Relaxed structures: TiW7

In TiW7, every Ti atom was replaced by Nb, Mo or Ta. Each began in the structure of TiW7, and the atoms and the lattice relaxed within its symmetry.

TiW7 (Im-3m), relaxed in PBEsol (our DFT code):
{"group": "Im-3m", "cell": {"a": 6.296}, "sites": [["Ti", "2a", 0, 0, 0], ["W", "6b", 0, 0, 0.5], ["W", "8c", 0.25, 0.25, 0.25]]}

TiW7 (Im-3m), relaxed in rVV10 (Quantum ESPRESSO):
{"group": "Im-3m", "cell": {"a": 6.386}, "sites": [["Ti", "2a", 0, 0, 0], ["W", "6b", 0, 0, 0.5], ["W", "8c", 0.25, 0.25, 0.25]]}

TiW7 (Im-3m), relaxed in PBE (SIESTA):
{"group": "Im-3m", "cell": {"a": 6.363}, "sites": [["Ti", "2a", 0, 0, 0], ["W", "6b", 0, 0, 0.5], ["W", "8c", 0.25, 0.25, 0.25]]}

NbW7 (Im-3m), relaxed in PBEsol (our DFT code):
{"group": "Im-3m", "cell": {"a": 6.331}, "sites": [["Nb", "2a", 0, 0, 0], ["W", "6b", 0, 0, 0.5], ["W", "8c", 0.25, 0.25, 0.25]]}

NbW7 (Im-3m), relaxed in rVV10 (Quantum ESPRESSO):
{"group": "Im-3m", "cell": {"a": 6.422}, "sites": [["Nb", "2a", 0, 0, 0], ["W", "6b", 0, 0, 0.5], ["W", "8c", 0.25, 0.25, 0.25]]}

MoW7 (Im-3m), relaxed in PBEsol (our DFT code):
{"group": "Im-3m", "cell": {"a": 6.301}, "sites": [["Mo", "2a", 0, 0, 0], ["W", "6b", 0, 0, 0.5], ["W", "8c", 0.25, 0.25, 0.25]]}

MoW7 (Im-3m), relaxed in rVV10 (Quantum ESPRESSO):
{"group": "Im-3m", "cell": {"a": 6.391}, "sites": [["Mo", "2a", 0, 0, 0], ["W", "6b", 0, 0, 0.5], ["W", "8c", 0.25, 0.25, 0.25]]}

TaW7 (Im-3m), relaxed in rVV10 (Quantum ESPRESSO):
{"group": "Im-3m", "cell": {"a": 6.423}, "sites": [["Ta", "2a", 0, 0, 0], ["W", "6b", 0, 0, 0.5], ["W", "8c", 0.25, 0.25, 0.25]]}

TaW7 (Im-3m), relaxed in r2SCAN (our DFT code):
{"group": "Im-3m", "cell": {"a": 6.364}, "sites": [["Ta", "2a", 0, 0, 0], ["W", "6b", 0, 0, 0.5], ["W", "8c", 0.25, 0.25, 0.25]]}

TaW7 (Im-3m), relaxed in PBE (SIESTA):
{"group": "Im-3m", "cell": {"a": 6.4}, "sites": [["Ta", "2a", 0, 0, 0], ["W", "6b", 0, 0, 0.5], ["W", "8c", 0.25, 0.25, 0.25]]}
